B4AlP4As (Imm2)

This crystal was derived from Ga4AlP4As (Imm2; itself made from GaP by substitution) by replacing Ga by B.

Method
We optimised the atoms and lattice with plane-wave PBEsol in VASP, keeping the symmetry. For comparison we relaxed it with the machine-learned potential MACE-MPA-0.

Computing times, on virtual CPUs of a shared server
Method | k-points | One run
PBEsol (VASP) | 9×9×9 | 1.8 min on 2 CPUs
r2SCAN (VASP) | 9×9×9 | 4.6 min on 2 CPUs
MACE-MPA-0 | n/a | under 1 s on 1 CPU
One run is the wall time to compute the 10-atom cell from scratch, at fixed geometry with those k-points, plus any analysis of its bands, orbitals and charges, which differs between methods.

The density of states is a broadened average over interpolated bands, and can be 20% or more from the value at the Fermi level itself. The formation energy's elemental references include orthorhombic P.

Structure
The crystal is orthorhombic (Imm2). Its primitive cell in JSON:
{"lattice_angstrom": [[-3.2695, 0.0, 0.0], [0.0, -3.3359, 0.0], [-1.6348, 1.6679, 12.291]], "species": ["Al", "P", "P", "P", "P", "B", "B", "B", "B", "As"], "fractional": [[0.8052, 0.1948, 0.3896], [0.8685, 0.6315, 0.2631], [0.6394, 0.8606, 0.7212], [0.0488, 0.4512, 0.9023], [0.4585, 0.0415, 0.0829], [0.004, 0.996, 0.9919], [0.4135, 0.5865, 0.1729], [0.1843, 0.8157, 0.6314], [0.5945, 0.4055, 0.811], [0.2332, 0.2668, 0.5336]]}

Properties
Formation energy (eV/atom): PBEsol gives −0.246, MACE-MPA-0 gives −0.272
Volume per atom (Å³): PBEsol gives 13.41, MACE-MPA-0 gives 13.50
Bulk modulus (GPa): MACE-MPA-0 gives 114
Density of states at E_F (states/eV per atom): PBEsol gives 0.13

It has no band gap in PBEsol.

Stability
At 0 K, MACE-MPA-0 finds no imaginary vibration in a supercell of 40 atoms.